Relaxed structures: TiPtNi2Si4

A uniaxial stress strained TiPtNi2Si4 along [001]. Positive strain is tensile. Indices refer to the conventional cell of the ordered crystal (Pm). The atoms and the rest of the lattice relaxed, so that the only stress is the imposed one.

TiPtNi2Si4 (Pm), -0.75% uniaxial strain along [001], relaxed in PBEsol (VASP):
{"group": "Pm", "cell": {"a": 5.635, "b": 3.099, "c": 6.119, "beta": 91.01}, "sites": [["Ni", "1b", 0.4919, 0.5, 0.3218], ["Ni", "1b", 0.9916, 0.5, 0.1872], ["Pt", "1a", 0.9973, 0, 0.8094], ["Si", "1a", 0.1824, 0, 0.4087], ["Si", "1a", 0.67, 0, 0.086], ["Si", "1b", 0.3228, 0.5, 0.9642], ["Si", "1b", 0.8355, 0.5, 0.5329], ["Ti", "1a", 0.5085, 0, 0.6899]]}

TiPtNi2Si4 (Pm), +0.75% uniaxial strain along [001], relaxed in PBEsol (VASP):
{"group": "Pm", "cell": {"a": 5.635, "b": 3.055, "c": 6.211, "beta": 90.83}, "sites": [["Ni", "1b", 0.4941, 0.5, 0.3194], ["Ni", "1b", 0.9909, 0.5, 0.1891], ["Pt", "1a", 0.9971, 0, 0.8099], ["Si", "1a", 0.1845, 0, 0.41], ["Si", "1a", 0.6704, 0, 0.0819], ["Si", "1b", 0.3218, 0.5, 0.9663], ["Si", "1b", 0.8344, 0.5, 0.5323], ["Ti", "1a", 0.5069, 0, 0.6909]]}

TiPtNi2Si4 (Pm), +1.5% uniaxial strain along [001], relaxed in PBEsol (VASP):
{"group": "Pm", "cell": {"a": 5.636, "b": 3.034, "c": 6.258, "beta": 90.77}, "sites": [["Ni", "1b", 0.4951, 0.5, 0.3183], ["Ni", "1b", 0.9908, 0.5, 0.19], ["Pt", "1a", 0.9968, 0, 0.8103], ["Si", "1a", 0.1855, 0, 0.4106], ["Si", "1a", 0.6707, 0, 0.0801], ["Si", "1b", 0.3213, 0.5, 0.9672], ["Si", "1b", 0.8337, 0.5, 0.532], ["Ti", "1a", 0.5061, 0, 0.6914]]}

TiPtNi2Si4 (Pm), +1.5% uniaxial strain along [001], other dimensions held, relaxed in PBEsol (VASP):
{"group": "Pm", "cell": {"a": 5.635, "b": 3.076, "c": 6.258, "beta": 90.93}, "sites": [["Ni", "1b", 0.4953, 0.5, 0.3184], ["Ni", "1b", 0.9911, 0.5, 0.1905], ["Pt", "1a", 0.9959, 0, 0.8098], ["Si", "1a", 0.1853, 0, 0.4091], ["Si", "1a", 0.6703, 0, 0.0816], ["Si", "1b", 0.3208, 0.5, 0.9658], ["Si", "1b", 0.835, 0.5, 0.5334], ["Ti", "1a", 0.5063, 0, 0.6914]]}
